Crystal record: Pd5Al (Pmmn)

This crystal was built from Ni5Al (Pmmn) by replacing Ni by Pd.

Method
The geometry is from r2SCAN (500 eV cutoff) under symmetry constraints. Values from PBEsol and the machine-learned potential MACE-MPA-0 follow a separate relaxation.

Computing times, on virtual CPUs of a shared AMD EPYC server
Method | k-points | One run
r2SCAN | 10×5×7 | 2.3 min on 1 CPU
PBEsol | 10×5×7 | 79 s on 1 CPU
r2SCAN (second run) | 10×5×7 | 82 s on 1 CPU
MACE-MPA-0 | n/a | under 1 s on 1 CPU
PBEsol+DMFT (w2dynamics) | 10×6×4 | not given
One run is the wall time to compute the 12-atom cell from scratch, at fixed geometry with those k-points, plus any analysis of its bands, orbitals and charges, which differs between methods. DMFT's k-points and times are for primitive cells, which can have fewer atoms, and one run covers its bands and all the iterations of its loop.

The density of states is a broadened average over interpolated bands, and can be 20% or more from the value at the Fermi level itself.

Structure
The crystal is orthorhombic (Pmmn). Its primitive cell in JSON:
{"lattice_angstrom": [[3.862, 0.0, 0.0], [0.0, 8.2484, 0.0], [0.0, 0.0, 5.5112]], "species": ["Al", "Al", "Pd", "Pd", "Pd", "Pd", "Pd", "Pd", "Pd", "Pd", "Pd", "Pd"], "fractional": [[0.5, 0.5, 0.6307], [0.0, 0.0, 0.3693], [0.5, 0.5, 0.1307], [0.0, 0.0, 0.8693], [0.5, 0.8368, 0.1292], [0.0, 0.6632, 0.8708], [0.5, 0.1632, 0.1292], [0.0, 0.3368, 0.8708], [0.5, 0.834, 0.6212], [0.0, 0.666, 0.3788], [0.5, 0.166, 0.6212], [0.0, 0.334, 0.3788]]}

Properties
Method | Formation energy (eV/atom) | Volume per atom (Å³) | Bulk modulus (GPa) | Density of states within 0.4 eV of E_F (states/eV per atom)
r2SCAN | −0.442 | 14.63 | 183 | 0.81
PBEsol | −0.444 | 14.34 | 197 | 0.87
MACE-MPA-0 | −0.432 | 15.10 | 155 | n/a

It has no band gap in r2SCAN, and the states at the Fermi level are mainly Pd d. Dynamical mean-field theory (PBEsol+DMFT in w2dynamics; U = 5.1 eV and J = 0.7 eV on Pd d) describes the paramagnet at 600 K. Such results depend on U and J. The paramagnet is a Fermi liquid. It has a mass enhancement of 1.1 and no large unscreened d moment.

Stability
At 0 K, PBEsol finds no imaginary vibration at the zone centre.